Relaxed structures: Ir

Films of Ir with (10-10) faces were cut to different thicknesses. Each has the bulk's composition, and bare surfaces. The in-plane lattice was held at the bulk's, and all atoms relaxed.

The (10-10) surface of Ir (P63/mmc), 7.1 Å film, relaxed in PBE (VASP):
6
Lattice="2.7503 0 0 0 4.4533 0 0 0 18.5556" pbc="T T F"
Ir 1.375 3.34 6.675
Ir 0 1.113 7.257
Ir 0 3.34 8.922
Ir 1.375 1.113 9.633
Ir 1.375 3.34 11.299
Ir 0 1.113 11.881

The (10-10) surface of Ir (P63/mmc), 9.5 Å film, relaxed in PBE (VASP):
8
Lattice="2.7503 0 0 0 4.4533 0 0 0 20.9366" pbc="T T F"
Ir 1.375 3.34 6.654
Ir 0 1.113 7.227
Ir 0 3.34 8.932
Ir 1.375 1.113 9.669
Ir 1.375 3.34 11.267
Ir 0 1.113 12.004
Ir 0 3.34 13.71
Ir 1.375 1.113 14.282

The (10-10) surface of Ir (P63/mmc), 11.9 Å film, relaxed in PBE (VASP):
10
Lattice="2.7503 0 0 0 4.4533 0 0 0 23.3176" pbc="T T F"
Ir 1.375 3.34 6.651
Ir 0 1.113 7.228
Ir 0 3.34 8.926
Ir 1.375 1.113 9.658
Ir 1.375 3.34 11.272
Ir 0 1.113 12.046
Ir 0 3.34 13.659
Ir 1.375 1.113 14.392
Ir 1.375 3.34 16.09
Ir 0 1.113 16.667

The (10-10) surface of Ir (P63/mmc), 14.3 Å film, relaxed in PBE (VASP):
12
Lattice="2.7503 0 0 0 4.4533 0 0 0 25.6986" pbc="T T F"
Ir 1.375 3.34 6.649
Ir 0 1.113 7.241
Ir 0 3.34 8.913
Ir 1.375 1.113 9.665
Ir 1.375 3.34 11.256
Ir 0 1.113 12.031
Ir 0 3.34 13.667
Ir 1.375 1.113 14.443
Ir 1.375 3.34 16.033
Ir 0 1.113 16.786
Ir 0 3.34 18.458
Ir 1.375 1.113 19.05
